Relaxed structures: Mo2Se2TeS

Biaxial strain was applied to a sheet of Mo2Se2TeS in its plane. Positive strain is tensile. Only the atoms relaxed in the strained cells.

A sheet of Mo2Se2TeS, +0.75% biaxial strain in its plane, relaxed in PBE:
12
Lattice="0.0046 -6.6495 0 6.0439 3.3202 0 0 0 16.6226" pbc="T T F"
Se 5.556 0.837 6.421
Se 5.556 -2.508 6.478
Te 2.569 -0.854 6.688
S 2.564 -4.133 7.108
Mo 4.931 -0.808 8.213
Mo 4.867 2.456 8.235
Mo 1.181 -5.785 8.388
Mo 1.117 -2.521 8.409
S 3.485 0.804 9.514
Te 3.48 -2.475 9.934
Se 0.493 -0.822 10.145
Se 0.492 -4.167 10.201

A sheet of Mo2Se2TeS, +1.5% biaxial strain in its plane, relaxed in PBE:
12
Lattice="0.0046 -6.699 0 6.0889 3.345 0 0 0 16.6226" pbc="T T F"
Se 5.597 0.843 6.427
Se 5.597 -2.527 6.486
Te 2.589 -0.862 6.706
S 2.579 -4.164 7.121
Mo 4.973 -0.813 8.212
Mo 4.905 2.47 8.234
Mo 1.189 -5.825 8.388
Mo 1.121 -2.541 8.411
S 3.514 0.81 9.502
Te 3.505 -2.492 9.917
Se 0.497 -0.827 10.137
Se 0.497 -4.197 10.196

A sheet of Mo2Se2TeS, +3% biaxial strain in its plane, relaxed in PBE:
12
Lattice="0.0047 -6.798 0 6.1789 3.3944 0 0 0 16.6226" pbc="T T F"
Se 5.678 0.855 6.438
Se 5.678 -2.567 6.504
Te 2.628 -0.878 6.738
S 2.609 -4.226 7.146
Mo 5.055 -0.824 8.209
Mo 4.978 2.498 8.236
Mo 1.205 -5.901 8.387
Mo 1.129 -2.58 8.414
S 3.575 0.823 9.476
Te 3.556 -2.526 9.885
Se 0.506 -0.837 10.118
Se 0.506 -4.259 10.184
